In5GeSe3S (Cm)

This crystal was modelled from Sc5GeS4 (I4/m) by replacing Sc by In, then replacing 75% of the S by Se in an ordered pattern.

Method
r2SCAN: meta-GGA DFT (VASP), gave the structure
PBEsol: plane-wave DFT (VASP), relaxed for itself
PET-OMat-S: machine-learned potential, relaxed for itself

Computing times, on virtual CPUs of a shared Intel Xeon server
Method | k-points | One run
r2SCAN (VASP) | 7×7×7 | not given
r2SCAN (GPAW) | 7×7×7 | 9.8 min on 8 CPUs
PBEsol (VASP) | 7×7×7 | not given
PET-OMat-S | n/a | under 1 s on 1 CPU
One run is the wall time to compute the 10-atom cell from scratch, at fixed geometry with those k-points, plus any analysis of its bands, orbitals and charges, which differs between methods.

The density of states is a broadened average over interpolated bands, and can be 20% or more from the value at the Fermi level itself.

Structure
The crystal is monoclinic (Cm). Its primitive cell in extended XYZ format, in Å:
10
Lattice="-4.568 4.5718 2.8663 4.568 -4.5718 2.8663 4.5727 4.5765 -2.8663" pbc="T T T"
Se 6.333 0.814 0
Se -1.761 3.772 2.866
Se 0.822 2.788 0
S 3.787 1.757 2.866
In 4.541 4.508 2.866
In 3.703 1.916 0
In 0.91 2.642 2.866
In 1.865 5.465 0
In 2.682 -0.769 2.866
Ge 4.555 4.565 0

Properties
Method | Volume per atom (Å³) | Bulk modulus (GPa) | Density of states within 0.4 eV of E_F (states/eV per atom)
r2SCAN | 23.97 | n/a | 0.25
PBEsol | 23.33 | n/a | 0.27
PET-OMat-S | 24.89 | 41 | n/a

It has no band gap in r2SCAN, and the states at the Fermi level are mainly In s and Se p.

Stability
At 0 K, PET-OMat-S finds no imaginary vibration in a supercell of 80 atoms.